Relaxed structures: RuSn2

Films of RuSn2 with (101) faces were cut to different thicknesses. Each has the bulk's composition, and bare surfaces. The in-plane lattice was held at the bulk's, and all atoms relaxed.

The (101) surface of RuSn2 (I4/mcm), 4.2 Å film, relaxed in PBEsol (VASP):
6
Lattice="5.3253 0.0007 0 -1.5321 5.1002 0 0 0 15.8637" pbc="T T F"
Sn -0.011 2.044 6.72
Sn 1.829 4.512 6.71
Ru -0.865 4.599 6.929
Ru 0.866 3.322 8.935
Sn 1.544 0.777 9.143
Sn 3.497 3.41 9.153

The (101) surface of RuSn2 (I4/mcm), 6.4 Å film, relaxed in PBEsol (VASP):
9
Lattice="5.3253 0.0007 0 -1.5321 5.1002 0 0 0 17.9854" pbc="T T F"
Sn 0.349 2.277 6.503
Ru -0.808 4.759 7.038
Sn 3.381 0.027 7.11
Sn 3.4 2.79 8.512
Ru 0.768 3.392 8.993
Sn 0.966 0.639 9.473
Ru 2.531 2.277 10.947
Sn 2.118 4.927 10.876
Sn -0.179 2.669 11.482

The (101) surface of RuSn2 (I4/mcm), 8.5 Å film, relaxed in PBEsol (VASP):
12
Lattice="5.3253 0.0007 0 -1.5321 5.1002 0 0 0 20.1072" pbc="T T F"
Sn 0.32 2.204 6.559
Ru -0.85 4.662 6.992
Sn 1.793 5.082 7.097
Sn 3.318 2.742 8.518
Ru 0.672 3.401 9.069
Sn 0.861 0.673 9.387
Sn 2.205 4.969 10.72
Ru 2.394 2.241 11.038
Sn -0.251 2.899 11.589
Sn 1.273 0.559 13.01
Ru 3.916 0.98 13.115
Sn 2.747 3.437 13.548

The (101) surface of RuSn2 (I4/mcm), 10.6 Å film, relaxed in PBEsol (VASP):
15
Lattice="5.3253 0.0007 0 -1.5321 5.1002 0 0 0 22.2289" pbc="T T F"
Sn 0.327 2.229 6.545
Ru -0.814 4.695 7.002
Sn 3.369 0.021 7.092
Sn 3.359 2.759 8.547
Ru 0.739 3.434 9.014
Sn 0.895 0.709 9.39
Sn 2.218 5.039 10.734
Ru 2.345 2.312 11.114
Sn -0.332 2.974 11.495
Sn 1.227 0.462 12.839
Ru 3.882 1.097 13.215
Sn 2.482 3.412 13.682
Sn -0.144 2.633 15.136
Ru -1.321 5.072 15.227
Sn 2.847 0.355 15.684
